Computed properties of NbMo3S6Se2 (Pm)

This crystal was modelled from TaMo3S6Se2 (Pm; itself made from MoS2 by substitution) by replacing Ta by Nb.

Method
We optimised the atoms and lattice with plane-wave PBE+D3(BJ), keeping the symmetry.

Computing times, on virtual CPUs of a shared Intel Xeon (Granite Rapids) server
Method | k-points | One run
PBE+D3(BJ) | 5×9×3 | 3.2 min on 1 CPU
One run is the wall time to compute the 12-atom cell from scratch, at fixed geometry with those k-points, plus any analysis of its bands, orbitals and charges, which differs between methods.

The density of states is a broadened average over interpolated bands, and can be 20% or more from the value at the Fermi level itself. The orbitals' densities at the program's own Fermi level add up to more than the PBE+D3(BJ) density of states. Two such values in three are over 10% too low, and some by half. The formation energy's elemental references include the S8 molecule.

Structure
The crystal is monoclinic (Pm). Its primitive cell in fractional coordinates:
a, b, c = 5.578, 3.221, 12.128 Å; α, β, γ = 90°, 90.11°, 90°
S 0.1703 0.5 0.3795
S 0.8373 0.5 0.8812
S 0.1679 0.5 0.1247
S 0.3266 0 0.625
S 0.6682 0 0.3767
S 0.3261 0 0.8818
Se 0.8349 0.5 0.6094
Se 0.6686 0 0.1114
Mo 0.8385 0.5 0.2521
Mo 0.166 0.5 0.753
Mo 0.3323 0 0.2517
Nb 0.6635 0 0.7536

Properties
Formation energy (eV/atom): PBE+D3(BJ) gives −0.962
Volume per atom (Å³): PBE+D3(BJ) gives 18.16
Density of states within 0.4 eV of E_F (states/eV per atom): PBE+D3(BJ) gives 0.26

It has no band gap in PBE+D3(BJ), and the states at the Fermi level are mainly Mo d, Nb d and S p.